Relaxed structures: SnGe3SSe3

In SnGe3SSe3, every Ge atom was replaced by Cd or Pb. Each began in the structure of SnGe3SSe3, and the atoms and the lattice relaxed within its symmetry.

SnGe3SSe3 (I4mm), unstable to distortion according to a learned potential, relaxed in PBEsol (GPAW):
{"group": "I4mm", "cell": {"a": 5.628, "c": 11.287}, "sites": [["Ge", "2a", 0, 0, 0.0004], ["Ge", "4b", 0, 0.5, 0.2584], ["S", "2a", 0, 0, 0.7531], ["Se", "2a", 0, 0, 0.2374], ["Se", "4b", 0, 0.5, 0.4885], ["Sn", "2a", 0, 0, 0.5152]]}

SnGe3SSe3 (I4mm), unstable to distortion according to a learned potential, relaxed in BLYP (VASP):
{"group": "I4mm", "cell": {"a": 5.909, "c": 12.271}, "sites": [["Ge", "2a", 0, 0, 0.0128], ["Ge", "4b", 0, 0.5, 0.2672], ["S", "2a", 0, 0, 0.7437], ["Se", "2a", 0, 0, 0.2277], ["Se", "4b", 0, 0.5, 0.4781], ["Sn", "2a", 0, 0, 0.5252]]}

SnCd3SSe3 (I4mm), relaxed in PBEsol (GPAW):
{"group": "I4mm", "cell": {"a": 5.665, "c": 11.193}, "sites": [["Cd", "2a", 0, 0, 0.9929], ["Cd", "4b", 0, 0.5, 0.2509], ["S", "2a", 0, 0, 0.7541], ["Se", "2a", 0, 0, 0.2429], ["Se", "4b", 0, 0.5, 0.0003], ["Sn", "2a", 0, 0, 0.5076]]}

SnPb3SSe3 (I4mm), relaxed in PBEsol (GPAW):
{"group": "I4mm", "cell": {"a": 6.013, "c": 12.046}, "sites": [["Pb", "2a", 0, 0, 0.9992], ["Pb", "4b", 0, 0.5, 0.2509], ["S", "2a", 0, 0, 0.74], ["Se", "2a", 0, 0, 0.2478], ["Se", "4b", 0, 0.5, 0.4997], ["Sn", "2a", 0, 0, 0.5119]]}

SnPb3SSe3 (I4mm), relaxed in BLYP (VASP):
{"group": "I4mm", "cell": {"a": 6.269, "c": 12.823}, "sites": [["Pb", "2a", 0, 0, 0.0077], ["Pb", "4b", 0, 0.5, 0.2581], ["S", "2a", 0, 0, 0.7325], ["Se", "2a", 0, 0, 0.238], ["Se", "4b", 0, 0.5, 0.4924], ["Sn", "2a", 0, 0, 0.5207]]}

SnCd3SSe3 (I4mm), held on the lattice of SnGe3SSe3, relaxed in r2SCAN (VASP):
{"group": "I4mm", "cell": {"a": 5.709, "c": 11.558}, "sites": [["Cd", "2a", 0, 0, 0.9932], ["Cd", "4b", 0, 0.5, 0.2513], ["S", "2a", 0, 0, 0.7532], ["Se", "2a", 0, 0, 0.242], ["Se", "4b", 0, 0.5, 0.4998], ["Sn", "2a", 0, 0, 0.5092]]}

SnCd3SSe3 (I4mm), held on the lattice of SnGe3SSe3, relaxed in PBEsol (GPAW):
{"group": "I4mm", "cell": {"a": 5.626, "c": 11.285}, "sites": [["Cd", "2a", 0, 0, 0.9927], ["Cd", "4b", 0, 0.5, 0.251], ["S", "2a", 0, 0, 0.7533], ["Se", "2a", 0, 0, 0.2435], ["Se", "4b", 0, 0.5, 0.0003], ["Sn", "2a", 0, 0, 0.5078]]}
